Relaxed structures: CrCoGe

In CrCoGe, one Ge atom in 12 was replaced by Al or Si. All runs used one cell of 36 atoms, in which the atoms and the lattice relaxed.

CrCoGe (P63/mmc), spin-polarized, relaxed in r2SCAN:
{"group": "P6_3/mmc", "cell": {"a": 4.051, "c": 5.301}, "sites": [["Co", "2c", "1/3", "2/3", 0.25], ["Cr", "2a", 0, 0, 0], ["Ge", "2d", "1/3", "2/3", 0.75]]}

CrCoGe (P63/mmc), spin-polarized, relaxed in r2SCAN+rVV10:
{"group": "P6_3/mmc", "cell": {"a": 4.04, "c": 5.274}, "sites": [["Co", "2d", "1/3", "2/3", 0.75], ["Cr", "2a", 0, 0, 0], ["Ge", "2c", "1/3", "2/3", 0.25]]}

CrCoGe (P63/mmc), spin-polarized, relaxed in HSEsol:
{"group": "P6_3/mmc", "cell": {"a": 4.019, "c": 5.322}, "sites": [["Co", "2d", "1/3", "2/3", 0.75], ["Cr", "2a", 0, 0, 0], ["Ge", "2c", "1/3", "2/3", 0.25]]}

CrCoGe (P63/mmc), spin-polarized, relaxed in HSE06:
{"group": "P6_3/mmc", "cell": {"a": 4.064, "c": 5.514}, "sites": [["Co", "2c", "1/3", "2/3", 0.25], ["Cr", "2a", 0, 0, 0], ["Ge", "2d", "1/3", "2/3", 0.75]]}

Al substituting for Ge in CrCoGe (P63/mmc), 1 in 12, spin-polarized, relaxed in r2SCAN:
{"group": "P-62m", "cell": {"a": 7.025, "c": 10.587}, "sites": [["Al", "1b", 0, 0, 0.5], ["Co", "2e", 0, 0, 0.2465], ["Co", "3f", 0, 0.6677, 0], ["Co", "3g", 0, 0.664, 0.5], ["Co", "4h", "1/3", "2/3", 0.2496], ["Cr", "6i", 0, 0.3332, 0.3752], ["Cr", "6i", 0, 0.335, 0.125], ["Ge", "1a", 0, 0, 0], ["Ge", "2c", "1/3", "2/3", 0], ["Ge", "2d", "1/3", "2/3", 0.5], ["Ge", "6i", 0, 0.6682, 0.2529]]}

Al substituting for Ge in CrCoGe (P63/mmc), 1 in 12, spin-polarized, relaxed in PBEsol:
{"group": "P-62m", "cell": {"a": 7.019, "c": 9.976}, "sites": [["Al", "1b", 0, 0, 0.5], ["Co", "2e", 0, 0, 0.2464], ["Co", "3f", 0, 0.6674, 0], ["Co", "3g", 0, 0.6642, 0.5], ["Co", "4h", "1/3", "2/3", 0.2495], ["Cr", "6i", 0, 0.3339, 0.3753], ["Cr", "6i", 0, 0.3346, 0.1252], ["Ge", "1a", 0, 0, 0], ["Ge", "2c", "1/3", "2/3", 0], ["Ge", "2d", "1/3", "2/3", 0.5], ["Ge", "6i", 0, 0.6683, 0.2521]]}

Al substituting for Ge in CrCoGe (P63/mmc), 1 in 12, spin-polarized, relaxed in r2SCAN+rVV10:
{"group": "P-62m", "cell": {"a": 7.005, "c": 10.531}, "sites": [["Al", "1b", 0, 0, 0.5], ["Co", "2e", 0, 0, 0.2465], ["Co", "3f", 0, 0.6675, 0], ["Co", "3g", 0, 0.6638, 0.5], ["Co", "4h", "1/3", "2/3", 0.2496], ["Cr", "6i", 0, 0.3331, 0.3752], ["Cr", "6i", 0, 0.3348, 0.125], ["Ge", "1a", 0, 0, 0], ["Ge", "2c", "1/3", "2/3", 0], ["Ge", "2d", "1/3", "2/3", 0.5], ["Ge", "6i", 0, 0.6682, 0.2529]]}

Al substituting for Ge in CrCoGe (P63/mmc), 1 in 12, spin-polarized, relaxed in HSE06 (doubtful):
{"group": "P-62m", "cell": {"a": 7.112, "c": 11.21}, "sites": [["Al", "1b", 0, 0, 0.5], ["Co", "2e", 0, 0, 0.2255], ["Co", "3f", 0, 0.6758, 0], ["Co", "3g", 0, 0.6775, 0.5], ["Co", "4h", "1/3", "2/3", 0.2466], ["Cr", "6i", 0, 0.3441, 0.3735], ["Cr", "6i", 0, 0.3454, 0.127], ["Ge", "1a", 0, 0, 0], ["Ge", "2c", "1/3", "2/3", 0], ["Ge", "2d", "1/3", "2/3", 0.5], ["Ge", "6i", 0, 0.6726, 0.2603]]}

Si substituting for Ge in CrCoGe (P63/mmc), 1 in 12, spin-polarized, relaxed in r2SCAN:
{"group": "P-62m", "cell": {"a": 7.0, "c": 10.588}, "sites": [["Co", "2e", 0, 0, 0.2545], ["Co", "3f", 0, 0.6671, 0], ["Co", "3g", 0, 0.6735, 0.5], ["Co", "4h", "1/3", "2/3", 0.2514], ["Cr", "6i", 0, 0.331, 0.376], ["Cr", "6i", 0, 0.3329, 0.1255], ["Ge", "1a", 0, 0, 0], ["Ge", "2c", "1/3", "2/3", 0], ["Ge", "2d", "1/3", "2/3", 0.5], ["Ge", "6i", 0, 0.6664, 0.2501], ["Si", "1b", 0, 0, 0.5]]}

Si substituting for Ge in CrCoGe (P63/mmc), 1 in 12, spin-polarized, relaxed in PBEsol:
{"group": "P-62m", "cell": {"a": 6.995, "c": 9.992}, "sites": [["Co", "2e", 0, 0, 0.2562], ["Co", "3f", 0, 0.6667, 0], ["Co", "3g", 0, 0.6723, 0.5], ["Co", "4h", "1/3", "2/3", 0.2511], ["Cr", "6i", 0, 0.3321, 0.3763], ["Cr", "6i", 0, 0.3325, 0.1256], ["Ge", "1a", 0, 0, 0], ["Ge", "2c", "1/3", "2/3", 0], ["Ge", "2d", "1/3", "2/3", 0.5], ["Ge", "6i", 0, 0.6664, 0.2499], ["Si", "1b", 0, 0, 0.5]]}

Si substituting for Ge in CrCoGe (P63/mmc), 1 in 12, spin-polarized, relaxed in r2SCAN+rVV10:
{"group": "P-62m", "cell": {"a": 6.984, "c": 10.535}, "sites": [["Co", "2e", 0, 0, 0.2541], ["Co", "3f", 0, 0.6671, 0], ["Co", "3g", 0, 0.6733, 0.5], ["Co", "4h", "1/3", "2/3", 0.2511], ["Cr", "6i", 0, 0.3311, 0.376], ["Cr", "6i", 0, 0.3329, 0.1255], ["Ge", "1a", 0, 0, 0], ["Ge", "2c", "1/3", "2/3", 0], ["Ge", "2d", "1/3", "2/3", 0.5], ["Ge", "6i", 0, 0.6664, 0.25], ["Si", "1b", 0, 0, 0.5]]}

Si substituting for Ge in CrCoGe (P63/mmc), 1 in 12, spin-polarized, relaxed in HSE06:
{"group": "P-62m", "cell": {"a": 7.022, "c": 10.934}, "sites": [["Co", "2e", 0, 0, 0.2552], ["Co", "3f", 0, 0.6681, 0], ["Co", "3g", 0, 0.6761, 0.5], ["Co", "4h", "1/3", "2/3", 0.2519], ["Cr", "6i", 0, 0.3322, 0.376], ["Cr", "6i", 0, 0.3333, 0.1257], ["Ge", "1a", 0, 0, 0], ["Ge", "2c", "1/3", "2/3", 0], ["Ge", "2d", "1/3", "2/3", 0.5], ["Ge", "6i", 0, 0.6664, 0.2494], ["Si", "1b", 0, 0, 0.5]]}
